Relaxed structures: Ta5Al

In Ta5Al, a fraction x of the Al atoms was replaced by Zn. Every composition used one cell of 12 atoms with 2 of these sites, and the atoms and the lattice relaxed.

Ta5Al (P2/m), relaxed in r2SCAN (VASP):
{"group": "P2/m", "cell": {"a": 4.519, "b": 3.449, "c": 7.169, "beta": 108.31}, "sites": [["Al", "1e", 0.5, 0.5, 0], ["Ta", "1a", 0, 0, 0], ["Ta", "2m", 0.3316, 0, 0.6627], ["Ta", "2n", 0.1612, 0.5, 0.322]]}

Ta5Al (P2/m), relaxed in PBEsol (VASP):
{"group": "P2/m", "cell": {"a": 4.493, "b": 3.42, "c": 7.124, "beta": 108.36}, "sites": [["Al", "1e", 0.5, 0.5, 0], ["Ta", "1a", 0, 0, 0], ["Ta", "2m", 0.331, 0, 0.6616], ["Ta", "2n", 0.1615, 0.5, 0.3227]]}

Ta10AlZn (C2/m), relaxed in PBEsol (VASP):
{"group": "C2/m", "cell": {"a": 8.953, "b": 6.841, "c": 7.09, "beta": 108.36}, "sites": [["Al", "2b", 0, 0.5, 0], ["Ta", "4e", 0.25, 0.25, 0], ["Ta", "4i", 0.1663, 0.5, 0.6761], ["Ta", "4i", 0.1711, 0, 0.6759], ["Ta", "8j", 0.084, 0.2473, 0.3351], ["Zn", "2a", 0, 0, 0]]}

Ta5Zn (P2/m), relaxed in r2SCAN (VASP):
{"group": "P2/m", "cell": {"a": 4.478, "b": 3.458, "c": 7.101, "beta": 108.35}, "sites": [["Ta", "1a", 0, 0, 0], ["Ta", "2m", 0.3347, 0, 0.669], ["Ta", "2n", 0.1625, 0.5, 0.3249], ["Zn", "1e", 0.5, 0.5, 0]]}

Ta5Zn (P2/m), relaxed in PBEsol (VASP):
{"group": "P2/m", "cell": {"a": 4.459, "b": 3.418, "c": 7.058, "beta": 108.37}, "sites": [["Ta", "1a", 0, 0, 0], ["Ta", "2m", 0.3338, 0, 0.6678], ["Ta", "2n", 0.163, 0.5, 0.3253], ["Zn", "1e", 0.5, 0.5, 0]]}
